Monoclinic In3V3As8 from first principles

This crystal was derived from In3V3N8 (Pm; itself made from Si3N4 by substitution) by replacing N by As.

How was it computed?
Structure relaxed by PBE in the program VASP.

Computing times, on virtual CPUs of a shared server
Method | k-points | One run
PBE (VASP) | 4×9×4 | 6.9 min on 16 CPUs
r2SCAN (VASP) | 4×9×4 | 60 min on 16 CPUs
One run is the wall time to compute the 14-atom cell from scratch, at fixed geometry with those k-points, plus any analysis of its bands, orbitals and charges, which differs between methods.

An atom moved by 1.4 Å as the cell relaxed, so its bonds may not be those that it was built with. The cell's proportions changed by 41% as it relaxed. A machine-learned potential finds that this structure, once disturbed, distorts and gains at least 25 meV per atom. The density of states is a broadened average over interpolated bands, and can be 20% or more from the value at the Fermi level itself. The spins were started parallel, and another order may lie lower.

Where are the atoms?
The crystal is monoclinic (Pm). Its primitive cell in extended XYZ format, in Å:
14
Lattice="0 4.7525 9.236 -4.6802 0 0 0 -8.1245 -0.2006" pbc="T T T"
As 0 -3.652 1.279
As -2.34 0.717 6.764
As 0 -6.968 -0.01
As -2.34 -5.802 2.566
As -2.34 -3.25 5.635
As 0 -0.253 2.919
As -2.34 -1.347 0.767
As 0 2.88 7.268
V 0 -5.761 2.158
V 0 -1.448 0.43
V -2.34 2.883 7.59
In -2.34 -0.569 4.328
In -2.34 -1.716 7.942
In 0 -4.07 4.374

What does the calculation predict?
Method | Formation energy (eV/atom) | Spin moment per atom (μB) | Volume per atom (Å³) | Density of states within 0.4 eV of E_F (states/eV per atom)
PBE | 0.018 | 0.05 | 24.77 | 0.59

It has no band gap in PBE, and the states at the Fermi level are mainly V d and As p. Local-orbital PBE in the program CP2K has no result, as it didn't converge within the allowed steps. The machine-learned potential MACE-MPA-0 has no result, as it relaxes the crystal to another structure.